Relaxed structures: MgLu2S4

In MgLu2S4, one Mg atom in 4 was replaced by Ag or Cd. All runs used one cell of 28 atoms, in which the atoms and the lattice relaxed.

Ag substituting for Mg in MgLu2S4 (I41/amd), 1 in 4, spin-polarized, relaxed in PBEsol (VASP):
{"group": "P-4m2", "cell": {"a": 7.653, "c": 10.925}, "sites": [["Ag", "1a", 0, 0, 0], ["Lu", "4j", 0, 0.2503, 0.6251], ["Lu", "4k", 0.2489, 0.5, 0.8745], ["Mg", "1c", 0.5, 0.5, 0.5], ["Mg", "2g", 0, 0.5, 0.2485], ["S", "4j", 0, 0.2395, 0.382], ["S", "4j", 0, 0.2626, 0.8662], ["S", "4k", 0.2397, 0.5, 0.6315], ["S", "4k", 0.2616, 0.5, 0.1177]]}

Cd substituting for Mg in MgLu2S4 (I41/amd), 1 in 4, relaxed in PBEsol (VASP):
{"group": "P-4m2", "cell": {"a": 7.699, "c": 10.877}, "sites": [["Cd", "1a", 0, 0, 0], ["Lu", "4j", 0, 0.2506, 0.6235], ["Lu", "4k", 0.2516, 0.5, 0.874], ["Mg", "1c", 0.5, 0.5, 0.5], ["Mg", "2g", 0, 0.5, 0.2497], ["S", "4j", 0, 0.237, 0.3802], ["S", "4j", 0, 0.2667, 0.8661], ["S", "4k", 0.2378, 0.5, 0.6302], ["S", "4k", 0.2615, 0.5, 0.1182]]}
